Relaxed structures: MgPb2Sn2S5

Films of MgPb2Sn2S5 with (11-20) faces were cut to different thicknesses. Each has the bulk's composition, and bare surfaces. The in-plane lattice was held at the bulk's, and all atoms relaxed.

The (11-20) surface of MgPb2Sn2S5 (R3m), 4.0 Å film, relaxed in HSE06:
20
Lattice="16.9387 -0.0021 0 -0.975 6.9742 0 0 0 15.0125" pbc="T T F"
Pb 13.521 0.677 6.363
Sn -0.42 3.264 6.448
Pb 2.594 6.067 6.436
Sn 9.483 4.844 6.496
S 8.314 0.651 6.697
S 4.586 3.85 6.764
S 1.426 1.211 6.895
S 14.464 5.613 6.86
S 11.34 2.949 6.954
Mg 6.528 2.248 7.36
Mg 6.041 5.735 7.652
S 0.938 4.699 8.118
S 10.852 6.436 8.059
S 5.074 0.363 8.248
S 14.952 2.126 8.152
S 7.826 4.138 8.315
Sn 9.97 1.356 8.516
Pb 3.082 2.58 8.577
Pb 13.034 4.164 8.65
Sn -0.908 6.751 8.565

The (11-20) surface of MgPb2Sn2S5 (R3m), 4.0 Å film, relaxed in PBEsol:
20
Lattice="16.7681 -0.0027 0 -0.9654 6.9057 0 0 0 15.0125" pbc="T T F"
Pb 13.343 0.728 6.405
Sn -0.461 3.316 6.479
Sn 9.369 4.898 6.518
Pb 2.537 6.004 6.474
S 8.279 0.558 6.68
S 4.564 3.757 6.72
S 1.426 1.183 6.819
S 14.342 5.536 6.809
S 11.255 2.928 6.86
Mg 6.458 2.156 7.339
Mg 5.976 5.609 7.674
S 14.824 2.084 8.204
S 0.943 4.635 8.193
S 10.772 6.38 8.152
S 5.046 0.304 8.292
S 7.797 4.011 8.333
Sn 9.851 1.446 8.494
Pb 3.02 2.551 8.538
Sn -0.943 6.769 8.534
Pb 12.86 4.18 8.607

The (11-20) surface of MgPb2Sn2S5 (R3m), 4.0 Å film, relaxed in r2SCAN:
20
Lattice="16.9956 0.0076 0 -0.9743 6.969 0 0 0 15.0125" pbc="T T F"
Pb 13.569 0.687 6.352
Sn -0.417 3.248 6.437
Pb 2.609 6.056 6.425
Sn 9.519 4.841 6.491
S 8.339 0.668 6.695
S 4.602 3.851 6.767
S 1.428 1.208 6.902
S 14.515 5.62 6.861
S 11.379 2.955 6.96
Mg 6.551 2.259 7.364
Mg 6.064 5.743 7.649
S 0.941 4.693 8.11
S 10.892 6.44 8.053
S 5.089 0.367 8.245
S 15.002 2.135 8.151
S 7.852 4.153 8.317
Sn 10.006 1.357 8.521
Pb 3.096 2.571 8.587
Sn -0.904 6.733 8.575
Pb 13.082 4.172 8.661

The (11-20) surface of MgPb2Sn2S5 (R3m), 6.0 Å film, relaxed in HSE06:
30
Lattice="16.9387 -0.0021 0 -0.975 6.9742 0 0 0 17.025" pbc="T T F"
Pb 13.734 0.538 6.433
S 11.126 3.145 6.421
Pb 2.652 5.699 6.443
Sn -0.182 3.02 6.484
Sn 9.76 5.066 6.48
S 1.451 1.234 6.564
S 4.841 4.166 6.647
S 14.431 5.646 6.599
S 7.716 0.589 6.686
Mg 6.654 2.661 6.825
S 4.604 0.054 8.512
Sn 9.417 1.482 8.512
S 15.177 1.959 8.512
Pb 3.147 2.457 8.512
S 7.971 4.027 8.512
Pb 12.865 4.058 8.512
S 0.963 4.498 8.512
Mg 5.882 5.898 8.512
S 11.144 6.418 8.512
Sn 15.941 6.716 8.512
Mg 6.654 2.661 10.2
S 7.716 0.589 10.339
S 4.841 4.166 10.378
S 14.431 5.646 10.426
S 1.451 1.234 10.461
Sn -0.182 3.02 10.541
Sn 9.76 5.066 10.545
Pb 13.734 0.538 10.592
S 11.126 3.145 10.604
Pb 2.652 5.699 10.582

The (11-20) surface of MgPb2Sn2S5 (R3m), 6.0 Å film, relaxed in PBEsol:
30
Lattice="16.7681 -0.0027 0 -0.9654 6.9057 0 0 0 17.025" pbc="T T F"
Pb 13.451 0.597 6.488
S 11.035 2.989 6.516
Sn -0.178 3.165 6.515
Sn 9.535 4.863 6.522
Pb 2.765 5.839 6.472
S 7.815 0.385 6.643
S 1.375 1.272 6.594
S 14.25 5.672 6.623
S 4.784 4.075 6.678
Mg 6.4 2.253 6.943
S 4.868 0.394 8.512
Sn 9.466 1.428 8.512
S 15.003 2.078 8.512
Pb 3.071 2.577 8.512
S 7.827 3.762 8.512
Pb 12.757 4.072 8.512
S 1.07 4.724 8.512
Mg 5.985 5.721 8.512
S 10.872 6.343 8.512
Sn 15.755 6.775 8.512
Mg 6.4 2.253 10.082
S 4.784 4.075 10.347
S 7.815 0.385 10.382
S 1.375 1.272 10.431
S 14.25 5.672 10.402
Pb 13.451 0.597 10.537
S 11.035 2.989 10.509
Sn -0.178 3.165 10.51
Sn 9.535 4.863 10.503
Pb 2.765 5.839 10.553

The (11-20) surface of MgPb2Sn2S5 (R3m), 6.0 Å film, relaxed in r2SCAN:
30
Lattice="16.9956 0.0076 0 -0.9743 6.969 0 0 0 17.025" pbc="T T F"
Pb 13.8 0.553 6.407
S 11.177 3.149 6.426
Pb 2.618 5.673 6.427
Sn -0.207 2.994 6.458
Sn 9.833 5.098 6.485
S 1.434 1.187 6.607
S 4.855 4.171 6.642
S 14.519 5.646 6.616
S 7.722 0.614 6.687
Mg 6.71 2.716 6.807
S 4.57 0.03 8.512
Sn 9.441 1.475 8.512
S 15.234 1.952 8.512
Pb 3.172 2.454 8.512
Pb 12.931 4.037 8.512
S 8.022 4.061 8.512
S 0.906 4.484 8.512
Mg 5.875 5.92 8.512
S 11.227 6.433 8.512
Sn 16.009 6.712 8.512
Mg 6.71 2.716 10.218
S 7.722 0.614 10.338
S 1.434 1.187 10.418
S 4.855 4.171 10.383
S 14.519 5.646 10.409
Sn 9.833 5.098 10.54
Pb 13.8 0.553 10.618
Sn -0.207 2.994 10.567
S 11.177 3.149 10.599
Pb 2.618 5.673 10.598

The (11-20) surface of MgPb2Sn2S5 (R3m), 8.0 Å film, relaxed in HSE06:
40
Lattice="16.9387 -0.0021 0 -0.975 6.9742 0 0 0 19.0374" pbc="T T F"
Pb 13.528 0.622 5.91
Sn -0.3 3.255 6.123
Sn 9.468 4.861 6.143
Pb 2.623 6.088 6.199
S 8.242 0.605 6.383
S 11.321 2.977 6.386
S 14.447 5.589 6.381
S 1.423 1.186 6.517
S 4.646 3.861 6.476
Mg 6.503 2.22 7.087
Mg 6.066 5.691 7.426
S 14.947 2.088 7.71
S 10.886 6.451 7.691
S 0.995 4.714 7.877
S 7.875 4.064 8.027
S 5.094 0.328 8.095
Sn 9.961 1.466 8.094
Sn 15.89 6.831 8.143
Pb 12.952 4.185 8.159
Pb 3.07 2.638 8.321
Pb 2.582 6.125 10.716
Pb 13.439 0.698 10.879
Sn 16.378 3.344 10.894
S 4.607 3.816 10.942
Sn 9.473 4.953 10.943
S 8.362 0.577 11.01
S 1.483 1.226 11.161
S 11.373 2.964 11.346
S 14.459 5.575 11.327
Mg 6.553 2.204 11.612
Mg 6.016 5.707 11.95
S 0.935 4.673 12.52
S 5.133 0.374 12.561
S 14.934 2.102 12.656
S 7.755 4.092 12.655
S 10.833 6.464 12.652
Pb 3.111 2.601 12.838
Sn 9.955 1.374 12.894
Sn -0.787 6.742 12.914
Pb 13.041 4.109 13.128

The (11-20) surface of MgPb2Sn2S5 (R3m), 8.0 Å film, relaxed in PBEsol:
40
Lattice="16.7681 -0.0027 0 -0.9654 6.9057 0 0 0 19.0374" pbc="T T F"
Pb 13.354 0.649 6.207
Sn -0.391 3.293 6.336
Pb 2.573 6.065 6.324
Sn 9.384 4.85 6.392
S 8.173 0.511 6.51
S 1.42 1.185 6.528
S 11.23 2.948 6.498
S 4.647 3.824 6.532
S 14.342 5.527 6.539
Mg 6.425 2.146 7.167
Mg 5.992 5.593 7.635
S 14.81 2.056 8.022
S 10.777 6.378 8.036
S 1.006 4.686 8.062
S 5.043 0.322 8.253
Sn 9.796 1.523 8.26
S 7.801 3.912 8.262
Pb 12.805 4.169 8.346
Sn 15.8 6.8 8.276
Pb 3.038 2.592 8.363
Pb 13.288 0.716 10.692
Pb 2.555 6.045 10.675
S 8.283 0.46 10.776
Sn 16.282 3.347 10.761
S 4.561 3.775 10.784
Sn 9.314 4.976 10.777
S 1.489 1.233 10.976
S 11.26 2.925 11.002
S 14.328 5.508 11.015
Mg 6.475 2.14 11.402
Mg 5.942 5.599 11.871
S 5.129 0.371 12.506
S 14.825 2.074 12.498
S 7.691 3.963 12.527
S 0.938 4.638 12.51
S 10.747 6.401 12.539
Sn 9.867 1.397 12.646
Pb 3.055 2.612 12.713
Sn -0.873 6.746 12.701
Pb 12.871 4.102 12.83

The (11-20) surface of MgPb2Sn2S5 (R3m), 8.0 Å film, relaxed in r2SCAN:
40
Lattice="16.9956 0.0076 0 -0.9743 6.969 0 0 0 19.0374" pbc="T T F"
Pb 13.573 0.62 5.926
Sn -0.296 3.241 6.124
Sn 9.501 4.848 6.185
Pb 2.655 6.092 6.212
S 8.263 0.616 6.433
S 11.367 2.987 6.423
S 14.493 5.59 6.422
S 1.418 1.182 6.529
S 4.666 3.873 6.519
Mg 6.523 2.23 7.136
Mg 6.089 5.7 7.488
S 14.997 2.095 7.726
S 10.925 6.45 7.723
S 1 4.721 7.876
S 5.109 0.342 8.143
Sn 10.006 1.468 8.138
S 7.893 4.066 8.087
Pb 13.006 4.18 8.218
Sn 15.956 6.828 8.172
Pb 3.068 2.636 8.356
Pb 2.581 6.121 10.681
Pb 13.493 0.695 10.819
Sn 16.443 3.343 10.865
S 4.622 3.827 10.894
Sn 9.519 4.952 10.899
S 8.38 0.581 10.95
S 1.487 1.237 11.161
S 11.412 2.966 11.314
S 14.51 5.58 11.312
Mg 6.576 2.216 11.549
Mg 6.036 5.714 11.902
S 5.153 0.388 12.518
S 0.931 4.666 12.508
S 14.98 2.106 12.616
S 7.776 4.1 12.604
S 10.88 6.472 12.615
Pb 3.142 2.607 12.826
Sn 9.988 1.364 12.852
Sn -0.783 6.726 12.914
Pb 13.085 4.105 13.112
